Relaxed structures: GdLa3O

In GdLa3O, one Gd atom in 6 was replaced by Sc, Y or Lu. All runs used one cell of 30 atoms, in which the atoms and the lattice relaxed.

GdLa3O (Cmmm), spin-polarized, relaxed in PBEsol:
{"group": "Cmmm", "cell": {"a": 7.188, "b": 7.197, "c": 5.078}, "sites": [["Gd", "2a", 0, 0, 0], ["La", "2b", 0, 0.5, 0], ["La", "4f", 0.25, 0.25, 0.5], ["O", "2c", 0, 0.5, 0.5]]}

Sc substituting for Gd in GdLa3O (Cmmm), 1 in 6, spin-polarized, relaxed in PBEsol:
{"group": "Cmmm", "cell": {"a": 7.177, "b": 21.558, "c": 10.139}, "sites": [["Gd", "2d", 0, 0, 0.5], ["Gd", "4i", 0, 0.333, 0], ["Gd", "4j", 0, 0.3337, 0.5], ["La", "2b", 0, 0.5, 0], ["La", "2c", 0, 0.5, 0.5], ["La", "4i", 0, 0.1657, 0], ["La", "4j", 0, 0.1666, 0.5], ["La", "8m", 0.25, 0.25, 0.25], ["La", "16r", 0.2487, 0.0828, 0.2485], ["O", "4l", 0, 0.5, 0.2491], ["O", "8n", 0, 0.1664, 0.2497], ["Sc", "2a", 0, 0, 0]]}

Sc substituting for Gd in GdLa3O (Cmmm), 1 in 6, spin-polarized, relaxed in r2SCAN:
{"group": "Cmmm", "cell": {"a": 7.365, "b": 22.103, "c": 10.327}, "sites": [["Gd", "2d", 0, 0, 0.5], ["Gd", "4i", 0, 0.3328, 0], ["Gd", "4j", 0, 0.3331, 0.5], ["La", "2b", 0, 0.5, 0], ["La", "2c", 0, 0.5, 0.5], ["La", "4i", 0, 0.1659, 0], ["La", "4j", 0, 0.1665, 0.5], ["La", "8m", 0.25, 0.25, 0.2498], ["La", "16r", 0.2483, 0.0826, 0.2479], ["O", "4l", 0, 0.5, 0.249], ["O", "8n", 0, 0.1661, 0.2496], ["Sc", "2a", 0, 0, 0]]}

Y substituting for Gd in GdLa3O (Cmmm), 1 in 6, spin-polarized, relaxed in PBEsol:
{"group": "Cmmm", "cell": {"a": 7.19, "b": 21.59, "c": 10.164}, "sites": [["Gd", "2d", 0, 0, 0.5], ["Gd", "4i", 0, 0.3334, 0], ["Gd", "4j", 0, 0.3334, 0.5], ["La", "2b", 0, 0.5, 0], ["La", "2c", 0, 0.5, 0.5], ["La", "4i", 0, 0.1669, 0], ["La", "4j", 0, 0.1669, 0.5], ["La", "8m", 0.25, 0.25, 0.2502], ["La", "16r", 0.2498, 0.4166, 0.2505], ["O", "4l", 0, 0.5, 0.25], ["O", "8n", 0, 0.1667, 0.25], ["Y", "2a", 0, 0, 0]]}

Y substituting for Gd in GdLa3O (Cmmm), 1 in 6, spin-polarized, relaxed in r2SCAN:
{"group": "Cmmm", "cell": {"a": 7.38, "b": 22.149, "c": 10.351}, "sites": [["Gd", "2d", 0, 0, 0.5], ["Gd", "4i", 0, 0.3331, 0], ["Gd", "4j", 0, 0.3329, 0.5], ["La", "2b", 0, 0.5, 0], ["La", "2c", 0, 0.5, 0.5], ["La", "4i", 0, 0.167, 0], ["La", "4j", 0, 0.1668, 0.5], ["La", "8m", 0.25, 0.25, 0.2501], ["La", "16r", 0.2499, 0.0833, 0.2501], ["O", "4l", 0, 0.5, 0.2503], ["O", "8n", 0, 0.1666, 0.2502], ["Y", "2a", 0, 0, 0]]}

Lu substituting for Gd in GdLa3O (Cmmm), 1 in 6, spin-polarized, relaxed in PBEsol:
{"group": "Cmmm", "cell": {"a": 7.186, "b": 21.584, "c": 10.155}, "sites": [["Gd", "2d", 0, 0, 0.5], ["Gd", "4i", 0, 0.3333, 0], ["Gd", "4j", 0, 0.3335, 0.5], ["La", "2b", 0, 0.5, 0], ["La", "2c", 0, 0.5, 0.5], ["La", "4i", 0, 0.1664, 0], ["La", "4j", 0, 0.1667, 0.5], ["La", "8m", 0.25, 0.25, 0.2502], ["La", "16r", 0.2494, 0.0831, 0.2496], ["Lu", "2a", 0, 0, 0], ["O", "4l", 0, 0.5, 0.2497], ["O", "8n", 0, 0.1666, 0.2499]]}

Lu substituting for Gd in GdLa3O (Cmmm), 1 in 6, spin-polarized, relaxed in r2SCAN:
{"group": "Cmmm", "cell": {"a": 7.372, "b": 22.122, "c": 10.344}, "sites": [["Gd", "2d", 0, 0, 0.5], ["Gd", "4i", 0, 0.333, 0], ["Gd", "4j", 0, 0.3328, 0.5], ["La", "2b", 0, 0.5, 0], ["La", "2c", 0, 0.5, 0.5], ["La", "4i", 0, 0.1664, 0], ["La", "4j", 0, 0.1667, 0.5], ["La", "8m", 0.25, 0.25, 0.25], ["La", "16r", 0.2491, 0.0829, 0.249], ["Lu", "2a", 0, 0, 0], ["O", "4l", 0, 0.5, 0.2499], ["O", "8n", 0, 0.1664, 0.25]]}
